AgCu2GaS4 (Pmn21)

This crystal was built from AgCd2GaS4 (Pmn21) by replacing Cd by Cu.

Method
Structure relaxed by r2SCAN in the program VASP. Relaxed separately: PBEsol (GPAW) and the machine-learned potential PET-MAD-S 1.6.

Computing times, on virtual CPUs of a shared Intel Xeon server
Method | k-points | One run
r2SCAN (VASP) | 4×5×5 | not given
r2SCAN (GPAW) | 4×5×5 | 15 min on 8 CPUs
PBEsol (GPAW) | 4×5×5 | 2.8 min on 6 CPUs
HSE06 (VASP) | 2×3×3 | not given
PET-MAD-S 1.6 | n/a | under 1 s on 1 CPU
PBEsol+DMFT (w2dynamics) | 6×6×4 | not given
One run is the wall time to compute the 16-atom cell from scratch, at fixed geometry with those k-points, plus any analysis of its bands, orbitals and charges, which differs between methods. DMFT's k-points and times are for primitive cells, which can have fewer atoms, and one run covers its bands and all the iterations of its loop.

The formation energy's elemental references include the S8 molecule. The density of states is a broadened average over interpolated bands, and can be 20% or more from the value at the Fermi level itself.

Structure
The crystal is orthorhombic (Pmn21). Its primitive cell in fractional coordinates:
a, b, c = 7.607, 6.408, 6.319 Å; α, β, γ = 90°, 90°, 90°
S 0 0.8291 0.405
S 0.5 0.1709 0.905
S 0 0.196 0.8655
S 0.5 0.804 0.3655
S 0.2376 0.3411 0.362
S 0.2624 0.6589 0.862
S 0.7624 0.3411 0.362
S 0.7376 0.6589 0.862
Ga 0 0.1745 0.5032
Ga 0.5 0.8255 0.0032
Ag 0 0.8389 0.0144
Ag 0.5 0.1611 0.5144
Cu 0.2513 0.6647 0.5039
Cu 0.2487 0.3353 0.0039
Cu 0.7487 0.6647 0.5039
Cu 0.7513 0.3353 0.0039

Properties
Property | Method and value
Formation energy (eV/atom) | r2SCAN gives −0.421, PBEsol gives −0.340, PET-MAD-S 1.6 gives −0.433
Volume per atom (Å³) | r2SCAN gives 19.25, PBEsol gives 18.99, PET-MAD-S 1.6 gives 19.33
Bulk modulus (GPa) | PET-MAD-S 1.6 gives 73
Density of states within 0.4 eV of E_F (states/eV per atom) | r2SCAN gives 0.66, PBEsol gives 0.63

It has no band gap in r2SCAN, and the states at the Fermi level are mainly Cu d and S p. Dynamical mean-field theory (PBEsol+DMFT in w2dynamics; U = 9.4 eV and J = 0.98 eV on Cu d; a static U of 3 eV on S p) describes the paramagnet at 600 K. Such results depend on U and J, and some true Mott insulators stay metals. The paramagnet is a Fermi liquid. It has a mass enhancement of 1.0 and no large unscreened d moment.

Stability
At 0 K, PET-MAD-S 1.6 finds no imaginary vibration in a supercell of 64 atoms.